Crystal record: SnCdSeTe (P21/m)

SnCdSeTe was built from SnGeSeTe (P21/m; itself made from GeTe by substitution) by replacing Ge by Cd.

rev-vdW-DF2: plane-wave DFT (VASP), gave the structure
r2SCAN+rVV10: meta-GGA DFT (VASP), at the rev-vdW-DF2 geometry

Computing times, on virtual CPUs of a shared AMD EPYC server
Method | k-points | One run
rev-vdW-DF2 (VASP) | 9×10×4 | 3.1 min on 6 CPUs
r2SCAN+rVV10 (VASP) | 9×10×4 | 8.1 min on 6 CPUs
One run is the wall time to compute the 8-atom cell from scratch, at fixed geometry with those k-points, plus any analysis of its bands, orbitals and charges, which differs between methods.

An atom moved by 1.4 Å as the cell relaxed, so its bonds may not be those that it was built with. Spin-orbit coupling is left out of the properties listed below, though the crystal holds Te.

Method | Band gap (eV) | Formation energy (eV/atom) | Volume per atom (Å³)
rev-vdW-DF2 | 0.00 | −0.357 | 28.88
r2SCAN+rVV10 | 0.11 | n/a | n/a

It has no band gap in rev-vdW-DF2.

data_SnCdSeTe
_symmetry_space_group_name_H-M 'P21/m'
_symmetry_Int_Tables_number 11
_cell_length_a 4.492
_cell_length_b 4.459
_cell_length_c 11.532
_cell_angle_alpha 90
_cell_angle_beta 90.11
_cell_angle_gamma 90
loop_
_atom_site_label
_atom_site_fract_x
_atom_site_fract_y
_atom_site_fract_z
Cd1 0.4374 0.75 0.1171
Se1 0.7913 0.25 0.1057
Sn1 0.7514 0.25 0.3573
Te1 0.2433 0.75 0.3596

Cd has 3 Se at 2.74 to 2.77 and 1 Te at 2.93 Å; Sn has 1 Se at 2.91 and 5 Te at 3.14 to 3.26 Å.